CoCu (R-3m)

The starting structure is that of Cu (I4/mmm), with half of the Cu replaced by Co in one ordered arrangement.

Method
The geometry is from PBEsol (GPAW, 650 eV cutoff) under symmetry constraints. Single-point runs followed with LDA (VASP). Values from the machine-learned potential PET-OMat-S follow a separate relaxation.

Computing times, on virtual CPUs of a shared server
Method | k-points | One run
PBEsol (GPAW) | 16×16×16 | 6.1 min on 4 CPUs
LDA (VASP) | 16×16×16 | not given
PET-OMat-S | n/a | under 1 s on 1 CPU
One run is the wall time to compute the 2-atom cell from scratch, at fixed geometry with those k-points, plus any analysis of its bands, orbitals and charges, which differs between methods.

The density of states is a broadened average over interpolated bands, and can be 20% or more from the value at the Fermi level itself. The Fermi velocity is from interpolated bands, which at times puts it 10 to 20% too low. Bulk CoCu was computed with parallel spins. At its relaxed geometry under PBEsol, the lower of two antiparallel starts ends about 30 meV per magnetic atom higher, and no other order was tried.

Structure
The crystal is trigonal (R-3m). Its primitive cell in extended XYZ format, in Å:
2
Lattice="-2.1155 -1.2342 0.3066 2.1155 -1.2342 -0.3066 1.3014 1.2342 4.0113" pbc="T T T"
Co 0 0 0
Cu 1.708 0 1.852

Properties
Property | PBEsol | PET-OMat-S | LDA
Formation energy (eV/atom) | 0.146 | 0.138 | n/a
Spin moment per atom (μB) | 0.80 | n/a | 0.70
Volume per atom (Å³) | 10.97 | 11.31 | n/a
Bulk modulus (GPa) | n/a | 169 | n/a
Density of states at E_F (states/eV per atom) | 0.97 | n/a | 1.13
Highest phonon at Γ (cm⁻¹) | 287 | 270 | n/a
Mean Fermi velocity (10⁵ m/s) | 3.5 | n/a | 3.1

It has no band gap in PBEsol, and the states at the Fermi level are mainly Co d.

Stability
At 0 K, PBEsol finds no imaginary vibration at the zone centre. In PBEsol it is unstable against its elements.